Computed properties of Hf4AgZnN2 (P-6m2)

Hf4AgZnN2 was derived from Hf4AuZnN2 (P-6m2) by replacing Au by Ag.

The geometry is from r2SCAN (our DFT code, 500 eV cutoff) under symmetry constraints. Values from the hybrid HSE06 (our DFT code), PBEsol (our DFT code) and the hybrid HISS+SOC (our DFT code) follow a separate relaxation.

Computing times, on virtual CPUs of a shared AMD EPYC server
Method | k-points | One run
r2SCAN (our DFT code) | 14×14×3 | 92 s on 1 CPU
r2SCAN (GPAW) | 14×14×3 | not given
PBEsol (our DFT code) | 14×14×3 | 55 s on 1 CPU
r2SCAN+SOC (our DFT code) | 14×14×3 | 3.6 min on 4 CPUs
MS-PBEl (VASP) | 14×14×3 | not given
HSE06 (our DFT code) | 11×11×3 | 41 s on 8 CPUs
HISS+SOC (our DFT code) | 11×11×3 | 2.9 min on 16 CPUs
One run is the wall time to compute the 8-atom cell from scratch, at fixed geometry with those k-points, plus any analysis of its bands, orbitals and charges, which differs between methods.

HSE06 tends to make a metal's bands too wide and its moments too large, so a GGA is often nearer to measurement. HISS+SOC tends to make a metal's bands too wide and its moments too large, so a GGA is often nearer to measurement. HISS is a doubly range-separated hybrid on PBE, with exact exchange only at middle range. The density of states is a broadened average over interpolated bands, and can be 20% or more from the value at the Fermi level itself. A review of the runs doubts the density of states from HSE06 (our DFT code) and HISS+SOC (our DFT code), as the k-mesh, or the interpolation on it, may be too coarse.

Formation energy (eV/atom): r2SCAN gives −0.979, HSE06 gives −0.931, PBEsol gives −0.984
Volume per atom (Å³): r2SCAN gives 15.80, HSE06 gives 15.99, PBEsol gives 15.49, HISS+SOC gives 15.86
Bulk modulus (GPa): PBEsol gives 156
Density of states at E_F (states/eV per atom): r2SCAN gives 0.42, HSE06 gives 0.30, PBEsol gives 0.50, HISS+SOC gives 0.28
Shear modulus (GPa): PBEsol gives 58
Debye temperature from elasticity (K): PBEsol gives 291
Highest phonon at Γ (cm⁻¹): PBEsol gives 545

It has no band gap in r2SCAN, and the states at the Fermi level are mainly Hf d. It has none in HSE06 or HISS+SOC either.

At 0 K, the machine-learned potential PET-MAD-S 1.6 finds no imaginary vibration in a supercell of 32 atoms.

data_Hf4AgZnN2
_symmetry_space_group_name_H-M 'P-6m2'
_symmetry_Int_Tables_number 187
_cell_length_a 3.215
_cell_length_b 3.215
_cell_length_c 14.122
_cell_angle_alpha 90
_cell_angle_beta 90
_cell_angle_gamma 120
loop_
_atom_site_label
_atom_site_fract_x
_atom_site_fract_y
_atom_site_fract_z
N1 0.3333 0.6667 0.2549
Zn1 0 0 0.5
Hf1 0.6667 0.3333 0.3427
Hf2 0 0 0.1667
Ag1 0.6667 0.3333 0